Relaxed structures: CdHgSSe

In CdHgSSe, one Se atom in 7 was replaced by As or Te. All runs used one cell of 28 atoms, in which the atoms and the lattice relaxed.

As substituting for Se in CdHgSSe (R3m), 1 in 7, spin-polarized, relaxed in PBEsol (VASP):
{"group": "R3", "cell": {"a": 11.189, "c": 20.766}, "sites": [["As", "3a", 0, 0, 0.2279], ["Cd", "3a", 0, 0, 0.8533], ["Cd", "9b", 0.0468, 0.8081, 0.5213], ["Cd", "9b", 0.1438, 0.4296, 0.8532], ["Hg", "3a", 0, 0, 0.3493], ["Hg", "9b", 0.0468, 0.8085, 0.0288], ["Hg", "9b", 0.1461, 0.4254, 0.3613], ["S", "3a", 0, 0, 0.732], ["S", "9b", 0.0454, 0.8107, 0.4001], ["S", "9b", 0.1406, 0.426, 0.7314], ["Se", "9b", 0.0484, 0.8108, 0.9], ["Se", "9b", 0.1424, 0.4288, 0.2331]]}

Te substituting for Se in CdHgSSe (R3m), 1 in 7, relaxed in PBEsol (VASP):
{"group": "R3", "cell": {"a": 11.26, "c": 20.847}, "sites": [["Cd", "3a", 0, 0, 0.8529], ["Cd", "9b", 0.0444, 0.8059, 0.5211], ["Cd", "9b", 0.133, 0.4152, 0.8513], ["Hg", "3a", 0, 0, 0.3644], ["Hg", "9b", 0.049, 0.8109, 0.0283], ["Hg", "9b", 0.1454, 0.428, 0.3599], ["S", "3a", 0, 0, 0.7317], ["S", "9b", 0.0471, 0.8077, 0.4], ["S", "9b", 0.1412, 0.4256, 0.7305], ["Se", "9b", 0.0454, 0.8105, 0.8999], ["Se", "9b", 0.1428, 0.432, 0.2321], ["Te", "3a", 0, 0, 0.2314]]}

Te substituting for Se in CdHgSSe (R3m), 1 in 7, relaxed in r2SCAN (VASP):
{"group": "R3", "cell": {"a": 11.363, "c": 20.978}, "sites": [["Cd", "3a", 0, 0, 0.7106], ["Cd", "9b", 0.0439, 0.8056, 0.3788], ["Cd", "9b", 0.1328, 0.4146, 0.7089], ["Hg", "3a", 0, 0, 0.2204], ["Hg", "9b", 0.05, 0.8119, 0.8853], ["Hg", "9b", 0.1462, 0.4278, 0.2165], ["S", "3a", 0, 0, 0.5891], ["S", "9b", 0.0468, 0.8075, 0.2574], ["S", "9b", 0.1411, 0.425, 0.5878], ["Se", "9b", 0.0451, 0.8104, 0.757], ["Se", "9b", 0.1426, 0.4322, 0.089], ["Te", "3a", 0, 0, 0.0879]]}
